Monoclinic Hf4Mo from first principles

Hf4Mo was built from Ta4Mo (R-3m) by replacing Ta by Hf, then relaxing it anew from a structure of space group C2/m.

Structure relaxed by r2SCAN in our DFT code. Also run on that structure: RPA@r2SCAN (VASP). Relaxed separately: the hybrid HSE06 (our DFT code) and PBEsol (our DFT code).

Computing times, on virtual CPUs of a shared AMD EPYC server
Method | k-points | One run
r2SCAN (our DFT code) | 8×8×13 | 2.2 min on 1 CPU
r2SCAN (VASP) | 8×8×13 | not given
PBEsol (our DFT code) | 8×8×13 | 1.7 min on 1 CPU
r2SCAN+SOC (our DFT code) | 8×8×13 | 79 s on 6 CPUs
mBEEF (VASP) | 8×8×13 | not given
HSE06 (our DFT code) | 7×7×11 | 62 s on 8 CPUs
HSEsol (our DFT code) | 7×7×11 | 2.2 min on 8 CPUs
RPA@r2SCAN (VASP) | n/a | not given
PBEsol+DMFT (w2dynamics) | 12×8×8 | not given
One run is the wall time to compute the 5-atom cell from scratch, at fixed geometry with those k-points, plus any analysis of its bands, orbitals and charges, which differs between methods. The RPA's time for a cell covers about twenty starts of its program, on the primitive cell and several k-meshes, which count as one run. DMFT's k-points and times are for primitive cells, which can have fewer atoms, and one run covers its bands and all the iterations of its loop.

The RPA's numerical error is about 5 meV per atom in a crystal with a clear gap and 15 in one without, or at times three times that, so it doesn't resolve smaller differences. HSE06 tends to make a metal's bands too wide and its moments too large, so a GGA is often nearer to measurement. The density of states is a broadened average over interpolated bands, and can be 20% or more from the value at the Fermi level itself.

data_Hf4Mo
_symmetry_space_group_name_H-M 'C2/m'
_symmetry_Int_Tables_number 12
_cell_length_a 14.1
_cell_length_b 4.828
_cell_length_c 3.125
_cell_angle_alpha 90
_cell_angle_beta 102.47
_cell_angle_gamma 90
loop_
_atom_site_label
_atom_site_fract_x
_atom_site_fract_y
_atom_site_fract_z
Mo1 0 0 0
Hf1 0.8146 0 0.0835
Hf2 0.598 0 0.3612

Formation energy (eV/atom): r2SCAN gives 0.039, HSE06 gives 0.065, PBEsol gives 0.031, RPA@r2SCAN gives 0.051
Volume per atom (Å³): r2SCAN gives 20.77, HSE06 gives 21.09, PBEsol gives 20.09
Density of states at E_F (states/eV per atom): r2SCAN gives 0.97, HSE06 gives 0.76, PBEsol gives 1.04

It has no band gap in r2SCAN. It has none in HSE06 or HSEsol either. Dynamical mean-field theory (PBEsol+DMFT in w2dynamics; U = 3.2 eV and J = 0.53 eV on Mo d) describes the paramagnet at 600 K. Such results depend on U and J. The paramagnet is a Fermi liquid. It has a mass enhancement of 1.0 and no large unscreened d moment.

At 0 K, the machine-learned potential PET-OMAD-S finds no imaginary vibration in a supercell of 80 atoms. In r2SCAN another structure, of space group R-3m, lies 15 meV/atom lower. In RPA@r2SCAN (VASP), at the r2SCAN geometry, another structure, of space group R-3m, lies 3 meV/atom higher. Between two structures, the frozen 4f shell of Hf can add up to 5 meV per atom for each 1% by which their volumes differ.